Crystal record: LiAgGa2O4 (P3m1)

This crystal was derived from AgGaO2 (P3m1; itself made from ZnO by substitution) by making a 1 + 1 superlattice of Ag and Li (0001) planes (on the ordered crystal's own axes).

How was it computed?
PBEsol: plane-wave DFT (VASP), gave the structure
HSEsol: hybrid DFT (VASP), at the PBEsol geometry
SevenNet-0: machine-learned potential, relaxed for itself

Computing times, on virtual CPUs of a shared server
Method | k-points | One run
PBEsol (VASP) | 9×9×2 | 51 s on 1 CPU
r2SCAN+rVV10 (VASP) | 9×9×2 | 5.7 min on 1 CPU
HSEsol (VASP) | 5×5×1 | 6.4 min on 1 CPU
SevenNet-0 | n/a | under 1 s on 1 CPU
One run is the wall time to compute the 8-atom cell from scratch, at fixed geometry with those k-points, plus any analysis of its bands, orbitals and charges, which differs between methods.

Where are the atoms?
The crystal is trigonal (P3m1). Its primitive cell in POSCAR format:
LiAgGa2O4
1.0
3.1266 0 0
-1.5633 2.7077 0
0 0 11.3388
O Ga Li Ag
4 2 1 1
Direct
0 0 0.393
0 0 0.9404
0.3333 0.6667 0.1741
0.3333 0.6667 0.7215
0 0 0.2378
0 0 0.7857
0.3333 0.6667 0.9943
0.3333 0.6667 0.5138

Li has 4 O at 1.91 to 2.04 Å; Ga has 4 O at 1.75 to 1.95 Å; Ag has 4 O at 2.27 to 2.35 Å.

What is known of its stability?
At 0 K, PBEsol finds a vibration that is very soft or unstable.

What does the calculation predict?
Band gap (eV): PBEsol gives 0.00, HSEsol gives 0.16
Formation energy (eV/atom): PBEsol gives −1.446, SevenNet-0 gives −1.421
Volume per atom (Å³): PBEsol gives 12.00, SevenNet-0 gives 12.71
Bulk modulus (GPa): SevenNet-0 gives 90

It has no band gap in PBEsol.